Relaxed structures: ScTaO4

In ScTaO4, every Sc atom was replaced by Ti or Y. Each began in the structure of ScTaO4, and the atoms and the lattice relaxed within its symmetry.

TiTaO4 (P-4m2), held on the lattice of ScTaO4, spin-polarized, relaxed in PBE (VASP):
{"group": "P-4m2", "cell": {"a": 3.519, "c": 5.247}, "sites": [["O", "2g", 0, 0.5, 0.1689], ["O", "2g", 0, 0.5, 0.6821], ["Ta", "1a", 0, 0, 0], ["Ti", "1c", 0.5, 0.5, 0.5]]}
